Computed properties of Ti5Ga2N3 (R-3m)

The starting structure is a calculated one, made by putting other elements into a structure from the Materials Project or the Crystallography Open Database and relaxing it with the learned potential PET-OMat.

How was it computed?
Our DFT code relaxed the cell in r2SCAN, with our DFT code's soft PAW datasets, plane waves to 500 eV, Gaussian smearing of 0.1 eV. A copy was also relaxed with PBEsol (our DFT code), the machine-learned potential PET-OMat-S and the hybrid HSE06 (our DFT code).

Computing times, on virtual CPUs of a shared AMD EPYC server
Method | k-points | One run
r2SCAN (our DFT code) | 11×11×11 | 90 s on 1 CPU
r2SCAN (VASP) | 11×11×11 | not given
PBEsol (our DFT code) | 11×11×11 | 57 s on 1 CPU
LAK (VASP) | 11×11×11 | not given
v2-sregTM (VASP) | 11×11×11 | not given
HSE06 (our DFT code) | 10×10×10 | 37 s on 16 CPUs
HSEsol (our DFT code) | 10×10×10 | 32 s on 16 CPUs
PET-OMat-S | n/a | under 1 s on 1 CPU
One run is the wall time to compute the 10-atom cell from scratch, at fixed geometry with those k-points, plus any analysis of its bands, orbitals and charges, which differs between methods.

HSE06 tends to make a metal's bands too wide and its moments too large, so a GGA is often nearer to measurement. The density of states is a broadened average over interpolated bands, and can be 20% or more from the value at the Fermi level itself. The k-mesh alone can make changes of about 3% in the density of states, so its trend here is hardly resolved.

What does the calculation predict?
Property | Method and value
Formation energy (eV/atom) | r2SCAN gives −1.452, PBEsol gives −1.458, PET-OMat-S gives −1.340, HSE06 gives −1.404
Bulk modulus (GPa) | PBEsol gives 185, PET-OMat-S gives 159
Density of states within 0.4 eV of E_F (states/eV per atom) | r2SCAN gives 0.45, PBEsol gives 0.46, HSE06 gives 0.36
Shear modulus (GPa) | PBEsol gives 125, PET-OMat-S gives 105

What is known of its stability?
At 0 K, PBEsol finds no imaginary vibration at the zone centre.

Where are the atoms?
{"space_group": "R-3m (No. 166, hexagonal axes)", "abc_angstrom": [2.995, 2.995, 47.12], "angles": [90, 90, 120], "sites": [["N", "3b", 0, 0, 0.5], ["N", "6c", 0, 0, 0.3597], ["Ti", "3a", 0, 0, 0], ["Ti", "6c", 0, 0, 0.1912], ["Ti", "6c", 0, 0, 0.2829], ["Ga", "6c", 0, 0, 0.0962]]}